Pb7Sn2 (P-31m)

Pb7Sn2 was modelled from In7Sn2 (P-31m) by replacing In by Pb.

The geometry is from r2SCAN (VASP, 450 eV cutoff) under symmetry constraints. Values from PBEsol (VASP) and the machine-learned potential MACE-MPA-0 follow a separate relaxation.

Computing times, on virtual CPUs of a shared Intel Xeon server
Method | k-points | One run
r2SCAN (VASP) | 7×7×4 | not given
r2SCAN (GPAW) | 7×7×4 | 19 min on 8 CPUs
PBEsol (VASP) | 7×7×4 | not given
rSCAN (VASP) | 7×7×4 | not given
r2SCAN-L (VASP) | 7×7×4 | not given
MACE-MPA-0 | n/a | under 1 s on 1 CPU
One run is the wall time to compute the 9-atom cell from scratch, at fixed geometry with those k-points, plus any analysis of its bands, orbitals and charges, which differs between methods.

The density of states is a broadened average over interpolated bands, and can be 20% or more from the value at the Fermi level itself.

Property | Method and value
Formation energy (eV/atom) | r2SCAN gives 0.040, PBEsol gives −0.014, MACE-MPA-0 gives 0.015
Volume per atom (Å³) | r2SCAN gives 30.42, PBEsol gives 29.27, MACE-MPA-0 gives 30.66
Bulk modulus (GPa) | MACE-MPA-0 gives 42
Density of states at E_F (states/eV per atom) | r2SCAN gives 0.42, PBEsol gives 0.42

It has no band gap in r2SCAN.

At 0 K, MACE-MPA-0 finds no imaginary vibration in a supercell of 72 atoms. In r2SCAN it is unstable against its elements.

{"space_group": "P-31m (No. 162)", "abc_angstrom": [6.073, 6.073, 8.573], "angles": [90, 90, 120], "sites": [["Pb", "1a", 0, 0, 0], ["Pb", "6k", 0, 0.3365, 0.3252], ["Sn", "2c", 0.3333, 0.6667, 0]]}